Relaxed structures: In2AsBi

In In2AsBi, one In atom in 16 was replaced by Ga or Cd. All runs used one cell of 32 atoms, in which the atoms and the lattice relaxed.

In2AsBi (I-42d), relaxed in PBEsol (VASP):
{"group": "I-42d", "cell": {"a": 6.507, "c": 12.392}, "sites": [["As", "4b", 0, 0, 0.5], ["Bi", "4a", 0, 0, 0], ["In", "8d", 0.2186, 0.75, 0.625]]}

Ga substituting for In in In2AsBi (I-42d), 1 in 16, relaxed in r2SCAN (VASP):
32
Lattice="6.4863 6.4894 0.0041 -6.4863 6.4894 -0.0041 0.0089 -6.4894 12.4831" pbc="T T T"
As -3.232 3.27 0.04
Bi -0.029 6.478 0.052
In -1.796 1.635 1.585
In 1.815 4.835 1.588
In -4.669 4.91 1.583
In -1.877 8.114 1.594
As 3.251 6.482 3.115
Bi 0.006 9.722 3.11
Bi 0.063 3.177 3.213
As -3.324 6.554 3.215
Ga 1.625 1.41 4.682
In -1.634 5.067 4.69
In 4.884 5.067 4.674
In 1.625 7.894 4.682
As 0.087 0.065 6.145
Bi 3.187 3.177 6.151
As -0.001 6.482 6.249
Bi -3.243 3.233 6.25
In 1.433 -1.579 7.778
In -1.359 1.624 7.767
In 5.046 1.635 7.78
In 1.435 4.835 7.776
As -0.005 -3.22 9.321
Bi -3.208 -0.011 9.308
Bi 3.249 0.013 9.387
As 0.025 3.235 9.377
In -1.614 -1.824 10.922
In -4.856 1.824 10.86
In -1.614 4.653 10.922
In 1.629 1.824 10.984
Bi 0.01 -6.476 12.46
As 3.234 -3.255 12.47

Ga substituting for In in In2AsBi (I-42d), 1 in 16, relaxed in PBEsol (VASP):
32
Lattice="6.4794 6.483 0.0032 -6.4794 6.483 -0.0032 0.0074 -6.483 12.3422" pbc="T T T"
As -3.229 3.268 0.04
Bi -0.029 6.474 0.052
In -1.793 1.638 1.569
In 1.81 4.832 1.57
In -4.665 4.906 1.564
In -1.876 8.107 1.576
As 3.249 6.476 3.078
Bi 0.008 9.711 3.074
Bi 0.064 3.174 3.182
As -3.317 6.545 3.179
Ga 1.623 1.403 4.629
In -1.633 5.059 4.638
In 4.878 5.059 4.621
In 1.623 7.883 4.629
As 0.083 0.062 6.076
Bi 3.181 3.174 6.076
Bi -3.242 3.228 6.181
As -0.003 6.476 6.18
In 1.431 -1.577 7.691
In -1.358 1.624 7.679
In 5.038 1.638 7.689
In 1.435 4.832 7.688
As -0.006 -3.215 9.215
Bi -3.205 -0.009 9.203
Bi 3.247 0.014 9.281
As 0.027 3.232 9.272
In -4.854 1.82 10.737
In -1.613 -1.82 10.799
In -1.613 4.647 10.799
In 1.628 1.82 10.86
Bi 0.005 -6.469 12.32
As 3.226 -3.251 12.329

Cd substituting for In in In2AsBi (I-42d), 1 in 16, spin-polarized, relaxed in r2SCAN (VASP):
32
Lattice="6.472 6.4825 -0.0116 -6.472 6.4825 0.0116 -0.0234 -6.4825 12.6495" pbc="T T T"
Bi -0.014 -0.005 0.039
As 3.232 3.257 0.001
In -1.796 1.673 1.624
In -4.622 4.847 1.578
In 1.799 4.86 1.604
In -1.804 8.115 1.577
As -3.212 6.478 3.118
Bi 0.062 3.213 3.242
As 3.238 6.501 3.157
Bi -0.004 9.752 3.175
Cd 1.609 1.241 4.741
In -1.61 5.078 4.715
In 1.609 7.906 4.741
In 4.828 5.078 4.766
Bi 3.157 3.213 6.24
Bi -3.249 3.27 6.318
As -0.02 6.501 6.324
As -0.042 -0.005 6.374
In 1.368 -1.636 7.915
In -1.45 1.632 7.916
In 5.015 1.673 7.857
In 1.419 4.86 7.878
Bi 3.232 -0.005 9.442
As -0.026 -3.255 9.508
Bi -3.271 0.016 9.508
As -0.014 3.257 9.481
In 1.615 1.812 11.027
In -1.639 -1.814 11.071
In -4.892 1.812 11.115
In -1.639 4.668 11.071
Bi -0.006 0.016 12.634
As 3.221 3.227 12.622

Cd substituting for In in In2AsBi (I-42d), 1 in 16, spin-polarized, relaxed in PBEsol (VASP):
32
Lattice="6.4573 6.4703 -0.0121 -6.4573 6.4703 0.0121 -0.0245 -6.4703 12.5152" pbc="T T T"
As 3.22 3.252 0
Bi 6.439 6.463 0.035
In -1.787 1.681 1.614
In -4.612 4.834 1.562
In 1.792 4.851 1.59
In -1.801 8.106 1.562
As -3.208 6.468 3.087
As 3.234 6.491 3.119
Bi -0.005 9.735 3.148
Bi 0.074 3.201 3.227
Cd 1.605 1.227 4.69
In -1.604 5.07 4.662
In 4.814 5.07 4.718
In 1.605 7.886 4.69
Bi 3.136 3.201 6.153
Bi -3.243 3.265 6.245
As -0.039 -0.002 6.306
As -0.023 6.491 6.261
In 1.365 -1.637 7.831
In -1.446 1.636 7.83
In 4.997 1.681 7.767
In 1.419 4.851 7.79
Bi 3.229 -0.007 9.334
As -0.027 -3.25 9.41
Bi -3.261 0.018 9.404
As -0.01 3.252 9.38
In 1.612 1.8 10.908
In -1.636 -1.807 10.954
In -4.884 1.8 11
In -1.636 4.657 10.954
Bi -0.01 0.018 12.504
As 3.213 3.22 12.485
